Crystal record: Ti4Ni4SnGeSi2 (Pm)

Ti4Ni4SnGeSi2 was derived from Ti2Ni2GeSi (Pmn21; itself made from TiNiGe by substitution) by replacing 50% of the Ge by Sn in an ordered pattern.

PBEsol: plane-wave DFT (VASP), gave the structure
PET-OMat-S: machine-learned potential, relaxed for itself
r2SCAN: meta-GGA DFT (VASP), at the PBEsol geometry

Computing times, on virtual CPUs of a shared server
Method | k-points | One run
PBEsol (VASP) | 9×6×5 | 2.7 min on 8 CPUs
r2SCAN (VASP) | 9×6×5 | 5.6 min on 16 CPUs
PET-OMat-S | n/a | under 1 s on 1 CPU
One run is the wall time to compute the 12-atom cell from scratch, at fixed geometry with those k-points, plus any analysis of its bands, orbitals and charges, which differs between methods.

The density of states is a broadened average over interpolated bands, and can be 20% or more from the value at the Fermi level itself. The properties listed below are for a state with no moment on Ni.

Property | Method and value
Formation energy (eV/atom) | PBEsol gives −0.720, PET-OMat-S gives −0.639
Volume per atom (Å³) | PBEsol gives 13.82, PET-OMat-S gives 14.29
Bulk modulus (GPa) | PET-OMat-S gives 151
Density of states within 0.4 eV of E_F (states/eV per atom) | PBEsol gives 0.59, r2SCAN gives 0.52

It has no band gap in PBEsol, and the states at the Fermi level are mainly Ti d and Ni d.

At 0 K, PET-OMat-S finds no imaginary vibration in a supercell of 48 atoms. Its PBEsol energy of mixing from Ti2Ni2GeSi and Ti2Ni2SnSi in the Pmn21 structure is +11 meV/atom.

Monoclinic, Pm (No. 6), with a = 6.285 Å, b = 3.723 Å, c = 7.090 Å, β = 90.6°
Si 1b (0.991, 1/2, 0.377), 1a (0.012, 0, 0.884)
Ti 1a (0.261, 0, 0.303), 1b (0.204, 1/2, 0.691), 1b (0.741, 1/2, 0.824), 1a (0.776, 0, 0.185)
Ni 1a (0.908, 0, 0.559), 1a (0.371, 0, 0.951), 1b (0.636, 1/2, 0.426), 1b (0.102, 1/2, 0.061)
Sn 1a (0.508, 0, 0.621)
Ge 1b (0.491, 1/2, 0.119)